Relaxed structures: FeV2S4

In FeV2S4, every V atom was replaced by P, Mn, Co or Ni. Each began in the structure of FeV2S4, and the atoms and the lattice relaxed within its symmetry.

FeV2S4 (C2/m), spin-polarized, relaxed in PBEsol (our DFT code):
{"group": "C2/m", "cell": {"a": 11.829, "b": 3.142, "c": 5.696, "beta": 115.68}, "sites": [["Fe", "2a", 0, 0, 0], ["S", "4i", 0.1006, 0, 0.4355], ["S", "4i", 0.1357, 0.5, 0.9749], ["V", "4i", 0.2394, 0.5, 0.6868]]}

FeV2S4 (C2/m), spin-polarized, relaxed in r2SCAN (our DFT code) (doubtful):
{"group": "C2/m", "cell": {"a": 12.681, "b": 3.284, "c": 5.852, "beta": 116.4}, "sites": [["Fe", "2a", 0, 0, 0], ["S", "4i", 0.114, 0, 0.4487], ["S", "4i", 0.1398, 0.5, 0.978], ["V", "4i", 0.2448, 0.5, 0.6954]]}

FeV2S4 (C2/m), spin-polarized, relaxed in LDA (SIESTA):
{"group": "C2/m", "cell": {"a": 11.721, "b": 3.137, "c": 5.643, "beta": 115.66}, "sites": [["Fe", "2a", 0, 0, 0], ["S", "4i", 0.0996, 0, 0.4366], ["S", "4i", 0.1338, 0.5, 0.9732], ["V", "4i", 0.2395, 0.5, 0.6884]]}

FeCo2S4 (C2/m), spin-polarized, relaxed in PBEsol (our DFT code):
{"group": "C2/m", "cell": {"a": 11.018, "b": 3.293, "c": 5.701, "beta": 118.59}, "sites": [["Co", "4i", 0.2317, 0.5, 0.7123], ["Fe", "2a", 0, 0, 0], ["S", "4i", 0.1195, 0, 0.4484], ["S", "4i", 0.134, 0.5, 0.9777]]}

FeCo2S4 (C2/m), spin-polarized, relaxed in r2SCAN (our DFT code) (doubtful):
{"group": "C2/m", "cell": {"a": 12.006, "b": 3.349, "c": 5.807, "beta": 117.41}, "sites": [["Co", "4i", 0.2407, 0.5, 0.7514], ["Fe", "2a", 0, 0, 0], ["S", "4i", 0.1371, 0, 0.8155], ["S", "4i", 0.1392, 0.5, 0.3073]]}

FeNi2S4 (C2/m), spin-polarized, unstable to distortion according to a learned potential, relaxed in LDA (SIESTA):
{"group": "C2/m", "cell": {"a": 10.897, "b": 3.322, "c": 5.627, "beta": 117.57}, "sites": [["Fe", "2a", 0, 0, 0], ["Ni", "4i", 0.2302, 0.5, 0.7015], ["S", "4i", 0.1094, 0, 0.4444], ["S", "4i", 0.1315, 0.5, 0.9773]]}

FeNi2S4 (C2/m), held on the lattice of FeV2S4, spin-polarized, relaxed in PBEsol (our DFT code):
{"group": "C2/m", "cell": {"a": 11.83, "b": 3.142, "c": 5.696, "beta": 115.68}, "sites": [["Fe", "2a", 0, 0, 0], ["Ni", "4i", 0.2329, 0.5, 0.6957], ["S", "4i", 0.1106, 0, 0.4375], ["S", "4i", 0.1349, 0.5, 0.9785]]}

FeNi2S4 (C2/m), held on the lattice of FeV2S4, spin-polarized, relaxed in r2SCAN (our DFT code) (doubtful):
{"group": "C2/m", "cell": {"a": 12.709, "b": 3.285, "c": 5.805, "beta": 116.1}, "sites": [["Fe", "2a", 0, 0, 0], ["Ni", "4i", 0.2407, 0.5, 0.7275], ["S", "4i", 0.1316, 0, 0.4539], ["S", "4i", 0.1368, 0.5, 0.9726]]}
